Crystal record: Pd4Au (I4/mmm)

Pd4Au was built from Pd4Cu (I4/mmm) by replacing Cu by Au.

How was it computed?
PBEsol: plane-wave DFT (our DFT code), gave the structure
HSE06: hybrid DFT (our DFT code), relaxed for itself
PET-OMat-S: machine-learned potential, relaxed for itself
r2SCAN: meta-GGA DFT (our DFT code), relaxed for itself

Computing times, on virtual CPUs of a shared AMD EPYC server
Method | k-points | One run
PBEsol (our DFT code) | 13×13×13 | 79 s on 1 CPU
r2SCAN (our DFT code) | 13×13×13 | 58 s on 1 CPU
HSE06 (our DFT code) | 11×11×11 | 42 s on 12 CPUs
PET-OMat-S | n/a | under 1 s on 1 CPU
PBEsol+DMFT (w2dynamics) | 12×12×12 | not given
One run is the wall time to compute the 5-atom cell from scratch, at fixed geometry with those k-points, plus any analysis of its bands, orbitals and charges, which differs between methods. DMFT's k-points and times are for primitive cells, which can have fewer atoms, and one run covers its bands and all the iterations of its loop.

HSE06 tends to make a metal's bands too wide and its moments too large, so a GGA is often nearer to measurement. The density of states is a broadened average over interpolated bands, and can be 20% or more from the value at the Fermi level itself.

Where are the atoms?
The crystal is tetragonal (I4/mmm). Its primitive cell in extended XYZ format, in Å:
5
Lattice="2.7676 0.0001 0 0.0001 2.7676 0 -1.3838 1.3838 9.8121" pbc="T T T"
Au 0 0 0
Pd 0 2.768 3.95
Pd 1.384 1.384 5.862
Pd 0 2.768 7.778
Pd 1.384 1.384 2.034

What does the calculation predict?
Formation energy (eV/atom): PBEsol gives −0.019, HSE06 gives −0.041, PET-OMat-S gives −0.033, r2SCAN gives −0.030
Volume per atom (Å³): PBEsol gives 15.03, HSE06 gives 15.47, PET-OMat-S gives 15.82, r2SCAN gives 15.43
Bulk modulus (GPa): PBEsol gives 198, PET-OMat-S gives 156
Density of states at E_F (states/eV per atom): PBEsol gives 1.72, HSE06 gives 0.89, r2SCAN gives 1.62
Shear modulus (GPa): PBEsol gives 50, PET-OMat-S gives 36
Debye temperature from elasticity (K): PBEsol gives 260, PET-OMat-S gives 222
Highest phonon at Γ (cm⁻¹): PBEsol gives 216, PET-OMat-S gives 196, r2SCAN gives 205

It has no band gap in PBEsol, and the states at the Fermi level are mainly Pd d. It has none in HSE06 either. VdW-DF2 in the program VASP disagrees on the volume per atom, giving 17.63 Å³. Dynamical mean-field theory (PBEsol+DMFT in w2dynamics; U = 5.1 eV and J = 0.7 eV on Pd d) describes the paramagnet at 600 K. Such results depend on U and J. The paramagnet is a Fermi liquid. It has a mass enhancement of 1.2 and no large unscreened d moment.

What is known of its stability?
At 0 K, PBEsol finds no imaginary vibration at the zone centre.